Relaxed structures: RbNbAsO5Cl

One point defect at a time was put into RbNbAsO5Cl: O vacancy (1-fold site); Cl vacancy; Rb vacancy. The perfect cell has 36 atoms. Its lattice was held, and the atoms relaxed.

RbNbAsO5Cl (P4/nmm), relaxed in r2SCAN:
{"group": "P4/nmm", "origin": 2, "cell": {"a": 6.685, "c": 7.774}, "sites": [["As", "2b", 0.25, 0.75, 0.5], ["Cl", "2c", 0.25, 0.25, 0.0556], ["Nb", "2c", 0.25, 0.25, 0.4003], ["O", "2c", 0.25, 0.25, 0.6198], ["O", "8i", 0.0523, 0.75, 0.6342], ["Rb", "2a", 0.25, 0.75, 0]]}

A neutral O vacancy (1-fold site) in RbNbAsO5Cl (P4/nmm), 36-atom cell, spin-polarized, relaxed in r2SCAN:
{"group": "I4mm", "cell": {"a": 9.454, "c": 15.549}, "sites": [["As", "8c", 0.2494, 0.2494, 0.5], ["Cl", "2a", 0, 0, 0.2727], ["Cl", "2a", 0, 0, 0.7751], ["Cl", "4b", 0, 0.5, 0.2233], ["Nb", "2a", 0, 0, 0.4532], ["Nb", "2a", 0, 0, 0.9328], ["Nb", "4b", 0, 0.5, 0.0505], ["O", "2a", 0, 0, 0.5629], ["O", "4b", 0, 0.5, 0.4407], ["O", "8c", 0.1494, 0.1494, 0.434], ["O", "8c", 0.1547, 0.1547, 0.931], ["O", "16e", 0.1512, 0.3486, 0.0679], ["Rb", "8c", 0.2496, 0.2496, 0.2526]]}

A neutral O vacancy (1-fold site) in RbNbAsO5Cl (P4/nmm), 36-atom cell, spin-polarized, relaxed in PBEsol:
{"group": "I4mm", "cell": {"a": 9.442, "c": 15.499}, "sites": [["As", "8c", 0.2497, 0.2497, 0.5001], ["Cl", "2a", 0, 0, 0.2739], ["Cl", "2a", 0, 0, 0.7761], ["Cl", "4b", 0, 0.5, 0.2232], ["Nb", "2a", 0, 0, 0.452], ["Nb", "2a", 0, 0, 0.9318], ["Nb", "4b", 0, 0.5, 0.0512], ["O", "2a", 0, 0, 0.5624], ["O", "4b", 0, 0.5, 0.4406], ["O", "8c", 0.1496, 0.1496, 0.4325], ["O", "8c", 0.1531, 0.1531, 0.9297], ["O", "16e", 0.1507, 0.3488, 0.0694], ["Rb", "8c", 0.249, 0.249, 0.2524]]}

A neutral Cl vacancy in RbNbAsO5Cl (P4/nmm), 36-atom cell, spin-polarized, relaxed in r2SCAN:
35
Lattice="-6.6851 6.6851 0 -6.6851 -6.6851 0 6.6851 0 7.7743" pbc="T T T"
Cl -3.356 0.002 0.48
O -3.353 -4.663 2.821
O -3.359 -2.004 2.849
O -8.022 0 2.821
O -5.363 0.007 2.849
O -1.349 0.001 2.848
O 1.311 0.008 2.822
O -3.353 2.01 2.848
O -3.361 4.671 2.821
O -6.699 -3.342 2.931
O -6.699 3.344 2.931
Nb -3.356 0.004 3.182
Nb -10.04 0.004 3.447
As -3.356 -3.353 3.858
As -6.711 0.003 3.857
As 0 0.003 3.858
As -3.357 3.359 3.857
Nb -0.014 -3.34 4.636
Nb -0.014 3.345 4.636
O -4.677 -3.344 4.917
O -2.036 -3.337 4.917
O -6.696 -1.318 4.916
O -0.009 -1.318 4.916
O -3.355 0.004 4.898
O -6.703 1.323 4.917
O -0.016 1.323 4.918
O -4.677 3.343 4.917
O -2.036 3.351 4.917
O 3.331 0.005 5.149
Cl -0.014 -3.34 7.35
Cl -0.014 3.346 7.35
Rb 3.329 -3.179 7.737
Rb 0.148 0.003 7.738
Rb 6.511 0.003 7.738
Rb 3.329 3.183 7.738

A neutral Cl vacancy in RbNbAsO5Cl (P4/nmm), 36-atom cell, spin-polarized, relaxed in PBEsol:
35
Lattice="-6.6766 6.6766 0 -6.6766 -6.6766 0 6.6766 0 7.7494" pbc="T T T"
Cl -3.352 0.002 0.452
O -3.352 -4.698 2.834
O -3.352 -2.023 2.794
O -8.053 0.003 2.835
O -5.378 0.003 2.794
O -1.325 0.003 2.794
O 1.349 0.004 2.834
O -3.351 2.029 2.793
O -3.352 4.704 2.836
O -6.69 -3.335 2.924
O -6.69 3.341 2.925
Nb -3.352 0.003 3.139
Nb -10.028 0.003 3.4
As -3.352 -3.34 3.856
As -6.695 0.003 3.856
As -0.009 0.003 3.856
As -3.352 3.345 3.856
Nb -0.013 -3.336 4.637
Nb -0.013 3.341 4.637
O -4.671 -3.337 4.93
O -2.033 -3.338 4.93
O -6.693 -1.316 4.93
O -0.01 -1.316 4.93
O -3.351 0.004 4.859
O -6.693 1.321 4.93
O -0.011 1.322 4.93
O -4.67 3.343 4.93
O -2.033 3.344 4.93
O 3.325 0.006 5.1
Cl -0.014 -3.336 7.327
Cl -0.013 3.341 7.327
Rb 3.325 -3.151 7.696
Rb 0.172 0.003 7.695
Rb 6.478 0.002 7.696
Rb 3.325 3.155 7.695

A neutral Rb vacancy in RbNbAsO5Cl (P4/nmm), 36-atom cell, spin-polarized, relaxed in r2SCAN:
{"group": "I-42m", "cell": {"a": 9.454, "c": 15.549}, "sites": [["As", "4d", 0, 0.5, 0.25], ["As", "4e", 0, 0, 0.2475], ["Cl", "8i", 0.2401, 0.2401, 0.4723], ["Nb", "8i", 0.2497, 0.2497, 0.7973], ["O", "8i", 0.0991, 0.0991, 0.3148], ["O", "8i", 0.1008, 0.1008, 0.8168], ["O", "8i", 0.2496, 0.2496, 0.6878], ["O", "16j", 0.0982, 0.4, 0.3168], ["Rb", "2b", 0, 0, 0.5], ["Rb", "4c", 0, 0.5, 0]]}

A neutral Rb vacancy in RbNbAsO5Cl (P4/nmm), 36-atom cell, spin-polarized, relaxed in PBEsol:
{"group": "I-42m", "cell": {"a": 9.442, "c": 15.499}, "sites": [["As", "4d", 0, 0.5, 0.25], ["As", "4e", 0, 0, 0.2462], ["Cl", "8i", 0.2411, 0.2411, 0.4711], ["Nb", "8i", 0.2497, 0.2497, 0.7987], ["O", "8i", 0.0993, 0.0993, 0.3147], ["O", "8i", 0.1013, 0.1013, 0.8192], ["O", "8i", 0.248, 0.248, 0.6882], ["O", "16j", 0.0982, 0.3995, 0.318], ["Rb", "2b", 0, 0, 0.5], ["Rb", "4c", 0, 0.5, 0]]}
